Relaxed structures: Mn4GaAl3

One point defect at a time was put into Mn4GaAl3: Mn vacancy (next to 8 Al and 4 Mn); Al-on-Mn antisite (next to 6 Al, 2 Ga and 4 Mn). The perfect cell has 32 atoms. Its lattice was held, and the atoms relaxed.

Mn4GaAl3 (Pmmm), spin-polarized, relaxed in r2SCAN:
{"group": "Pmmm", "cell": {"a": 3.688, "b": 3.816, "c": 7.641}, "sites": [["Al", "1h", 0.5, 0.5, 0.5], ["Al", "2s", 0.5, 0, 0.251], ["Ga", "1f", 0.5, 0.5, 0], ["Mn", "1a", 0, 0, 0], ["Mn", "1c", 0, 0, 0.5], ["Mn", "2r", 0, 0.5, 0.2494]]}

Mn4GaAl3 (Pmmm), spin-polarized, relaxed in PBEsol:
{"group": "Pmmm", "cell": {"a": 3.465, "b": 3.833, "c": 7.671}, "sites": [["Al", "1h", 0.5, 0.5, 0.5], ["Al", "2s", 0.5, 0, 0.2513], ["Ga", "1f", 0.5, 0.5, 0], ["Mn", "1a", 0, 0, 0], ["Mn", "1c", 0, 0, 0.5], ["Mn", "2r", 0, 0.5, 0.2487]]}

A neutral Mn vacancy (next to 8 Al and 4 Mn) in Mn4GaAl3 (Pmmm), 32-atom cell, spin-polarized, relaxed in r2SCAN:
{"group": "Fmmm", "cell": {"a": 7.633, "b": 14.751, "c": 15.281}, "sites": [["Al", "16m", 0, 0.1251, 0.3755], ["Al", "16m", 0, 0.1261, 0.1245], ["Al", "16o", 0.2482, 0.1253, 0], ["Ga", "16k", 0.25, 0.126, 0.25], ["Mn", "4a", 0, 0, 0], ["Mn", "8c", 0, 0.25, 0.25], ["Mn", "8h", 0, 0.2488, 0.5], ["Mn", "8i", 0, 0, 0.2528], ["Mn", "16j", 0.25, 0.25, 0.1245], ["Mn", "16n", 0.2495, 0, 0.1255]]}

A neutral Mn vacancy (next to 8 Al and 4 Mn) in Mn4GaAl3 (Pmmm), 32-atom cell, spin-polarized, relaxed in PBEsol:
{"group": "Fmmm", "cell": {"a": 7.666, "b": 13.858, "c": 15.343}, "sites": [["Al", "16m", 0, 0.122, 0.1232], ["Al", "16m", 0, 0.1255, 0.3758], ["Al", "16o", 0.2492, 0.1209, 0], ["Ga", "16k", 0.25, 0.1267, 0.25], ["Mn", "4b", 0, 0, 0.5], ["Mn", "8c", 0, 0.25, 0.25], ["Mn", "8h", 0, 0.2495, 0], ["Mn", "8i", 0, 0, 0.2485], ["Mn", "16j", 0.25, 0.25, 0.1235], ["Mn", "16n", 0.2442, 0, 0.3708]]}

A neutral Al-on-Mn antisite (next to 6 Al, 2 Ga and 4 Mn) in Mn4GaAl3 (Pmmm), 32-atom cell, spin-polarized, relaxed in r2SCAN:
{"group": "Fmm2", "cell": {"a": 7.633, "b": 14.751, "c": 15.281}, "sites": [["Al", "4a", 0, 0, 0.125], ["Al", "8c", 0, 0.1246, 0.4997], ["Al", "8c", 0, 0.1291, 0.9981], ["Al", "16e", 0.2462, 0.1291, 0.6245], ["Al", "16e", 0.2498, 0.1245, 0.3754], ["Ga", "8c", 0, 0.1247, 0.7506], ["Ga", "8c", 0, 0.1284, 0.2516], ["Mn", "4a", 0, 0, 0.3754], ["Mn", "4a", 0, 0, 0.6254], ["Mn", "4a", 0, 0, 0.8745], ["Mn", "8b", 0.25, 0.25, 0.2501], ["Mn", "8b", 0.25, 0.25, 0.4998], ["Mn", "8c", 0, 0.2484, 0.6253], ["Mn", "8c", 0, 0.2499, 0.8747], ["Mn", "8d", 0.245, 0, 0.0028], ["Mn", "8d", 0.2458, 0, 0.2473]]}

A neutral Al-on-Mn antisite (next to 6 Al, 2 Ga and 4 Mn) in Mn4GaAl3 (Pmmm), 32-atom cell, spin-polarized, relaxed in PBEsol:
{"group": "Fmm2", "cell": {"a": 7.666, "b": 13.858, "c": 15.343}, "sites": [["Al", "4a", 0, 0, 0.3746], ["Al", "8c", 0, 0.1242, 0.0001], ["Al", "8c", 0, 0.1298, 0.5028], ["Al", "16e", 0.2435, 0.1298, 0.8757], ["Al", "16e", 0.25, 0.1243, 0.1244], ["Ga", "8c", 0, 0.1247, 0.7497], ["Ga", "8c", 0, 0.1291, 0.2475], ["Mn", "4a", 0, 0, 0.1246], ["Mn", "4a", 0, 0, 0.6268], ["Mn", "4a", 0, 0, 0.874], ["Mn", "8b", 0.25, 0.25, 0.0006], ["Mn", "8b", 0.25, 0.25, 0.2497], ["Mn", "8c", 0, 0.2499, 0.1254], ["Mn", "8c", 0, 0.25, 0.3745], ["Mn", "8d", 0.2431, 0, 0.4969], ["Mn", "8d", 0.2444, 0, 0.2527]]}
